Relaxed structures: Ag2CuAl

In Ag2CuAl, every Al atom was replaced by In or Sn. Each began in the structure of Ag2CuAl, and the atoms and the lattice relaxed within its symmetry.

Ag2CuAl (I-4m2), relaxed in PBEsol (our DFT code):
{"group": "I-4m2", "cell": {"a": 3.825, "c": 8.098}, "sites": [["Ag", "2a", 0, 0, 0], ["Ag", "2d", 0, 0.5, 0.75], ["Al", "2c", 0, 0.5, 0.25], ["Cu", "2b", 0, 0, 0.5]]}

Ag2CuAl (I-4m2), relaxed in PBE (GPAW):
{"group": "I-4m2", "cell": {"a": 3.904, "c": 8.208}, "sites": [["Ag", "2a", 0, 0, 0], ["Ag", "2d", 0, 0.5, 0.75], ["Al", "2c", 0, 0.5, 0.25], ["Cu", "2b", 0, 0, 0.5]]}

Ag2CuAl (I-4m2), relaxed in r2SCAN (our DFT code):
{"group": "I-4m2", "cell": {"a": 3.861, "c": 8.109}, "sites": [["Ag", "2a", 0, 0, 0], ["Ag", "2d", 0, 0.5, 0.75], ["Al", "2c", 0, 0.5, 0.25], ["Cu", "2b", 0, 0, 0.5]]}

Ag2CuIn (I-4m2), relaxed in PBEsol (our DFT code):
{"group": "I-4m2", "cell": {"a": 4.07, "c": 7.929}, "sites": [["Ag", "2a", 0, 0, 0], ["Ag", "2d", 0, 0.5, 0.75], ["Cu", "2b", 0, 0, 0.5], ["In", "2c", 0, 0.5, 0.25]]}

Ag2CuIn (I-4m2), relaxed in PBE (GPAW):
{"group": "I-4m2", "cell": {"a": 4.16, "c": 8.084}, "sites": [["Ag", "2a", 0, 0, 0], ["Ag", "2d", 0, 0.5, 0.75], ["Cu", "2b", 0, 0, 0.5], ["In", "2c", 0, 0.5, 0.25]]}

Ag2CuIn (I-4m2), relaxed in r2SCAN (our DFT code):
{"group": "I-4m2", "cell": {"a": 4.125, "c": 7.94}, "sites": [["Ag", "2a", 0, 0, 0], ["Ag", "2d", 0, 0.5, 0.75], ["Cu", "2b", 0, 0, 0.5], ["In", "2c", 0, 0.5, 0.25]]}

Ag2CuSn (I-4m2), relaxed in PBE (GPAW):
{"group": "I-4m2", "cell": {"a": 4.226, "c": 8.029}, "sites": [["Ag", "2a", 0, 0, 0], ["Ag", "2d", 0, 0.5, 0.75], ["Cu", "2b", 0, 0, 0.5], ["Sn", "2c", 0, 0.5, 0.25]]}

Ag2CuSn (I-4m2), relaxed in r2SCAN (our DFT code):
{"group": "I-4m2", "cell": {"a": 4.205, "c": 7.844}, "sites": [["Ag", "2a", 0, 0, 0], ["Ag", "2d", 0, 0.5, 0.75], ["Cu", "2b", 0, 0, 0.5], ["Sn", "2c", 0, 0.5, 0.25]]}

Ag2CuIn (I-4m2), held on the lattice of Ag2CuAl, relaxed in PBEsol (our DFT code):
{"group": "I-4m2", "cell": {"a": 3.825, "c": 8.098}, "sites": [["Ag", "2a", 0, 0, 0], ["Ag", "2d", 0, 0.5, 0.75], ["Cu", "2b", 0, 0, 0.5], ["In", "2c", 0, 0.5, 0.25]]}

Ag2CuIn (I-4m2), held on the lattice of Ag2CuAl, relaxed in PBE (GPAW):
{"group": "I-4m2", "cell": {"a": 3.903, "c": 8.209}, "sites": [["Ag", "2a", 0, 0, 0], ["Ag", "2d", 0, 0.5, 0.75], ["Cu", "2b", 0, 0, 0.5], ["In", "2c", 0, 0.5, 0.25]]}

Ag2CuIn (I-4m2), held on the lattice of Ag2CuAl, relaxed in r2SCAN (our DFT code):
{"group": "I-4m2", "cell": {"a": 3.859, "c": 8.119}, "sites": [["Ag", "2a", 0, 0, 0], ["Ag", "2d", 0, 0.5, 0.75], ["Cu", "2b", 0, 0, 0.5], ["In", "2c", 0, 0.5, 0.25]]}
